Relaxed structures: Fe3AlN4

One point defect at a time was put into Fe3AlN4: Al vacancy; Fe vacancy (site 1 of 3). The perfect cell has 32 atoms. Its lattice was held, and the atoms relaxed.

A neutral Al vacancy in Fe3AlN4 (R3m), 32-atom cell, spin-polarized, relaxed in PBEsol (VASP):
{"group": "R3m", "cell": {"a": 6.018, "c": 29.168}, "sites": [["Al", "9b", 0.1685, 0.337, 0.5855], ["Fe", "3a", 0, 0, 0.0049], ["Fe", "3a", 0, 0, 0.4967], ["Fe", "3a", 0, 0, 0.7486], ["Fe", "9b", 0.0023, 0.5012, 0.7502], ["Fe", "9b", 0.006, 0.503, 0.0026], ["Fe", "9b", 0.1695, 0.339, 0.8302], ["N", "3a", 0, 0, 0.1787], ["N", "3a", 0, 0, 0.435], ["N", "3a", 0, 0, 0.6865], ["N", "3a", 0, 0, 0.9395], ["N", "9b", 0.0009, 0.5005, 0.6872], ["N", "9b", 0.0027, 0.5014, 0.435], ["N", "9b", 0.1667, 0.3335, 0.5195], ["N", "9b", 0.1748, 0.3495, 0.2756]]}

A neutral Fe vacancy (site 1 of 3) in Fe3AlN4 (R3m), 32-atom cell, spin-polarized, relaxed in PBEsol (VASP):
{"group": "R3m", "cell": {"a": 6.018, "c": 29.168}, "sites": [["Al", "3a", 0, 0, 0.2525], ["Al", "9b", 0.1691, 0.3383, 0.5868], ["Fe", "3a", 0, 0, 0.4979], ["Fe", "3a", 0, 0, 0.7485], ["Fe", "9b", 0.0016, 0.5008, 0.4964], ["Fe", "9b", 0.0096, 0.5048, 0.005], ["Fe", "9b", 0.1711, 0.3422, 0.083], ["N", "3a", 0, 0, 0.1848], ["N", "3a", 0, 0, 0.4366], ["N", "3a", 0, 0, 0.6851], ["N", "3a", 0, 0, 0.9346], ["N", "9b", 0.0003, 0.5002, 0.1849], ["N", "9b", 0.1668, 0.3337, 0.2724], ["N", "9b", 0.1681, 0.3362, 0.7678], ["N", "9b", 0.1762, 0.3524, 0.0221]]}
